Relaxed structures: BaHg

In BaHg, every Hg atom was replaced by Zn or Cd. Each began in the structure of BaHg, and the atoms and the lattice relaxed within its symmetry.

BaHg (Pm-3m), relaxed in LDA (Quantum ESPRESSO):
{"group": "Pm-3m", "cell": {"a": 4.025}, "sites": [["Ba", "1a", 0, 0, 0], ["Hg", "1b", 0.5, 0.5, 0.5]]}

BaHg (Pm-3m), relaxed in rSCAN (GPAW):
{"group": "Pm-3m", "cell": {"a": 4.193}, "sites": [["Ba", "1a", 0, 0, 0], ["Hg", "1b", 0.5, 0.5, 0.5]]}

BaHg (Pm-3m), relaxed in PBE (CP2K):
{"group": "Pm-3m", "cell": {"a": 4.243}, "sites": [["Ba", "1a", 0, 0, 0], ["Hg", "1b", 0.5, 0.5, 0.5]]}

BaZn (Pm-3m), relaxed in LDA (Quantum ESPRESSO):
{"group": "Pm-3m", "cell": {"a": 3.908}, "sites": [["Ba", "1a", 0, 0, 0], ["Zn", "1b", 0.5, 0.5, 0.5]]}

BaZn (Pm-3m), relaxed in rSCAN (GPAW):
{"group": "Pm-3m", "cell": {"a": 4.092}, "sites": [["Ba", "1a", 0, 0, 0], ["Zn", "1b", 0.5, 0.5, 0.5]]}

BaZn (Pm-3m), relaxed in PBE (CP2K):
{"group": "Pm-3m", "cell": {"a": 4.142}, "sites": [["Ba", "1a", 0, 0, 0], ["Zn", "1b", 0.5, 0.5, 0.5]]}

BaCd (Pm-3m), relaxed in PBEsol (VASP):
{"group": "Pm-3m", "cell": {"a": 4.147}, "sites": [["Ba", "1a", 0, 0, 0], ["Cd", "1b", 0.5, 0.5, 0.5]]}

BaCd (Pm-3m), relaxed in LDA (Quantum ESPRESSO):
{"group": "Pm-3m", "cell": {"a": 4.062}, "sites": [["Ba", "1a", 0, 0, 0], ["Cd", "1b", 0.5, 0.5, 0.5]]}

BaCd (Pm-3m), relaxed in rSCAN (GPAW):
{"group": "Pm-3m", "cell": {"a": 4.248}, "sites": [["Ba", "1a", 0, 0, 0], ["Cd", "1b", 0.5, 0.5, 0.5]]}

BaCd (Pm-3m), relaxed in PBE (CP2K):
{"group": "Pm-3m", "cell": {"a": 4.308}, "sites": [["Ba", "1a", 0, 0, 0], ["Cd", "1b", 0.5, 0.5, 0.5]]}

BaZn (Pm-3m), held on the lattice of BaHg, relaxed in PBEsol (VASP):
{"group": "Pm-3m", "cell": {"a": 4.087}, "sites": [["Ba", "1a", 0, 0, 0], ["Zn", "1b", 0.5, 0.5, 0.5]]}

BaZn (Pm-3m), held on the lattice of BaHg, relaxed in LDA (Quantum ESPRESSO):
{"group": "Pm-3m", "cell": {"a": 4.025}, "sites": [["Ba", "1a", 0, 0, 0], ["Zn", "1b", 0.5, 0.5, 0.5]]}

BaZn (Pm-3m), held on the lattice of BaHg, relaxed in rSCAN (GPAW):
{"group": "Pm-3m", "cell": {"a": 4.193}, "sites": [["Ba", "1a", 0, 0, 0], ["Zn", "1b", 0.5, 0.5, 0.5]]}

BaZn (Pm-3m), held on the lattice of BaHg, relaxed in PBE (CP2K):
{"group": "Pm-3m", "cell": {"a": 4.243}, "sites": [["Ba", "1a", 0, 0, 0], ["Zn", "1b", 0.5, 0.5, 0.5]]}
